Computed properties of BaSrInGaAl2 (Imm2)

This crystal was modelled from BaSrGa2Al2 (P4mm) by replacing 50% of the Ga by In in an ordered pattern.

How was it computed?
r2SCAN: meta-GGA DFT (our DFT code), gave the structure
HSE06: hybrid DFT (our DFT code), relaxed for itself
PBEsol: plane-wave DFT (our DFT code), relaxed for itself
PET-OMat-S: machine-learned potential, relaxed for itself

Computing times, on virtual CPUs of a shared AMD EPYC server
Method | k-points | One run
r2SCAN (our DFT code) | 6×6×6 | 3.2 min on 1 CPU
PBEsol (our DFT code) | 6×6×6 | 1.9 min on 1 CPU
rMS-RPBEl (VASP) | 6×6×6 | not given
r2SCAN+D3(BJ)+SOC (our DFT code) | 6×6×6 | 5 min on 4 CPUs
HSE06 (our DFT code) | 6×6×6 | 2.1 min on 12 CPUs
HSE12 (our DFT code) | 6×6×6 | 2.5 min on 12 CPUs
PET-OMat-S | n/a | under 1 s on 1 CPU
One run is the wall time to compute the 12-atom cell from scratch, at fixed geometry with those k-points, plus any analysis of its bands, orbitals and charges, which differs between methods.

HSE06 tends to make a metal's bands too wide and its moments too large, so a GGA is often nearer to measurement. The density of states is a broadened average over interpolated bands, and can be 20% or more from the value at the Fermi level itself.

Where are the atoms?
data_BaSrInGaAl2
_symmetry_space_group_name_H-M 'Imm2'
_symmetry_Int_Tables_number 44
_cell_length_a 6.483
_cell_length_b 6.52
_cell_length_c 16.097
_cell_angle_alpha 90
_cell_angle_beta 90
_cell_angle_gamma 90
loop_
_atom_site_label
_atom_site_fract_x
_atom_site_fract_y
_atom_site_fract_z
Al1 0.2529 0.2263 0.1646
In1 0 0 0.7659
Ga1 0 0 0.2658
In2 0 0.5 0.0657
Ga2 0.5 0 0.0629
Sr1 0 0.5 0.3141
Sr2 0.5 0 0.3247
Ba1 0 0 0.9977
Ba2 0 0 0.5018

What does the calculation predict?
Property | r2SCAN | HSE06 | PBEsol | PET-OMat-S
Formation energy (eV/atom) | −0.432 | −0.401 | −0.379 | −0.357
Volume per atom (Å³) | 28.35 | 28.47 | 27.36 | 28.97
Bulk modulus (GPa) | n/a | n/a | 35 | 30
Density of states within 0.4 eV of E_F (states/eV per atom) | 0.29 | 0.24 | 0.37 | n/a
Shear modulus (GPa) | n/a | n/a | 24 | 18
Debye temperature from elasticity (K) | n/a | n/a | 246 | 217

It has no band gap in r2SCAN. It has none in HSE06 or HSE12 either.

What is known of its stability?
At 0 K, r2SCAN finds no imaginary vibration at the zone centre. Its r2SCAN energy of mixing from BaSrGa2Al2 and BaSrIn2Al2 in the P4mm structure is +6 meV/atom.